Magnetic moments of LuCuNiO4 (C2/c)

The starting structure is that of YCu2O4 (C2/c), with the Cu on one of its sites replaced by Ni, and Y replaced by Lu. With the Lu_3 pseudopotential, Lu's bonds to O and F come out up to about 1% shorter than in all-electron runs with the same functional, and volumes up to 4% smaller.

VASP relaxed the atoms and the lattice in PBE+U, with PBE PAW potentials (O, Ni_pv, Cu, Lu_3), a 520 eV cutoff, Gaussian smearing of 0.05 eV, U = 6.2 eV on Ni d and 5×5×6 k-points along the computed cell's own vectors. r2SCAN was run once at that geometry, with no U, from the same starting spins. The spins are collinear and spin–orbit coupling is left out, so no moment has an orbital part. An atom's moment is the part within a sphere round it, so the atoms' moments needn't add up to the cell's. In a test, such moments on V to Ni lay typically 0.2 to 0.4 μB from measured ordered moments. In a test, a search of spin orders like the one below ended with antiparallel spins for three in four known antiferromagnets, and with parallel ones for seven in eight ferromagnets.

Computing times, on virtual CPUs of a shared Intel Xeon server
Method | k-points | Work | Runs | Total CPU time
PBE+U (VASP) | 5×5×6 | 1 cell of 14 atoms, relaxed | 16 | 29 h
r2SCAN (VASP) | 5×5×6 | 1 cell of 14 atoms, fixed geometry | 1 | 57 min
A total includes any relaxation, mostly from another method's geometry, and further runs for band edges, spin states, other properties or references, whose cells and meshes can differ.

The PBE+U formation energy is against the pure elements, each relaxed by the same method but with no U on Ni. It includes the fitted corrections of Wang et al. (2021) that the Materials Project uses: −0.687 eV for each O and −2.541 eV for each Ni. In a test on known compounds, such values lay typically 0.05 eV per atom from measured enthalpies, and over 0.18 in one case of ten. It doesn't show whether the crystal is stable against other compounds.

Net spin moment of the 14-atom cell: PBE+U gives 0.00 μB, r2SCAN gives 0.00 μB
Formation energy: PBE+U gives −2.122 eV/atom
Volume: PBE+U gives 10.73 Å³ per atom

In PBE+U the state given has antiparallel spins that cancel, and a gap at the computed k-points. Its spins started with sizes of 3 μB on Ni. The crystal was first relaxed from a start with parallel spins, and two other patterns of signs were then tried at that geometry. The lower lay 5 meV per atom of Ni below the first state, so it was relaxed in its turn and is the one given. The first had parallel spins, with a net moment of 4.00 μB for this cell. So small a difference leaves the true order open. The relaxation kept the symmetry of the atoms and their starting spins. Any distortions of under 0.02 Å were then averaged out.

The crystal is monoclinic (C2/c). Its 14-atom cell in POSCAR format:
LuCuNiO4
1.0
4.2791 -4.7815 -0.0283
4.2791 4.7815 -0.0283
-4.2474 0 3.6979
O Ni Cu Lu
8 2 2 2
Direct
0.798 0.433 0.1478
0.567 0.202 0.3522
0.202 0.567 0.8522
0.433 0.798 0.6478
0.744 0.8737 0.3904
0.1263 0.256 0.1096
0.8737 0.744 0.8904
0.256 0.1263 0.6096
0.5 0 0.5
0 0.5 0
0.5 0.5 0.5
0.5 0.5 0
0.124 0.876 0.75
0.876 0.124 0.25

Spin moments in μB, in the same order of atoms:
PBE+U: 0.00 0.00 0.00 0.00 0.03 −0.03 −0.03 0.03 1.75 −1.75 0.01 −0.01 0.00 0.00
r2SCAN: 0.00 0.00 0.00 0.00 0.05 −0.05 −0.05 0.05 1.60 −1.60 0.02 −0.02 0.00 0.00